Computed properties of Mg4AgGa5 (P4/mmm)

The starting structure is a calculated one from the Alexandria database (agm003643258).

We optimised the atoms and lattice with plane-wave r2SCAN in our DFT code, keeping the symmetry. For comparison we relaxed it with PBEsol (our DFT code) and the machine-learned potential PET-MAD-S 1.6.

Computing times, on virtual CPUs of a shared AMD EPYC server
Method | k-points | One run
r2SCAN (our DFT code) | 10×10×2 | 55 s on 1 CPU
r2SCAN (VASP) | 10×10×2 | not given
PBEsol (our DFT code) | 10×10×2 | 34 s on 1 CPU
r2SCAN+SOC (our DFT code) | 10×10×2 | 56 s on 2 CPUs
HSE06 (our DFT code) | 10×10×2 | 68 s on 6 CPUs
PET-MAD-S 1.6 | n/a | under 1 s on 1 CPU
One run is the wall time to compute the 10-atom cell from scratch, at fixed geometry with those k-points, plus any analysis of its bands, orbitals and charges, which differs between methods.

The density of states is a broadened average over interpolated bands, and can be 20% or more from the value at the Fermi level itself.

{"space_group": "P4/mmm (No. 123)", "abc_angstrom": [3.012, 3.012, 19.894], "angles": [90, 90, 90], "sites": [["Mg", "2g", 0, 0, 0.1975], ["Mg", "2g", 0, 0, 0.3988], ["Ga", "1d", 0.5, 0.5, 0.5], ["Ga", "2h", 0.5, 0.5, 0.0953], ["Ga", "2h", 0.5, 0.5, 0.298], ["Ag", "1a", 0, 0, 0]]}

Property | Method and value
Formation energy (eV/atom) | r2SCAN gives −0.090, PBEsol gives −0.121, PET-MAD-S 1.6 gives −0.093
Volume per atom (Å³) | r2SCAN gives 18.05, PBEsol gives 17.99, PET-MAD-S 1.6 gives 18.12
Bulk modulus (GPa) | PBEsol gives 54, PET-MAD-S 1.6 gives 58
Density of states at E_F (states/eV per atom) | r2SCAN gives 0.29, PBEsol gives 0.32
Highest phonon at Γ (cm⁻¹) | PBEsol gives 228, PET-MAD-S 1.6 gives 227

It has no band gap in r2SCAN. It has none in HSE06 either. With 13×13×3 k-points in place of 10×10×2, r2SCAN gives a density of states at E_F of 0.32 states/eV per atom.

At 0 K, PBEsol finds no imaginary vibration at the zone centre, though PET-MAD-S 1.6 finds it unstable, with imaginary vibration in a supercell of 40 atoms (down to 52i cm⁻¹).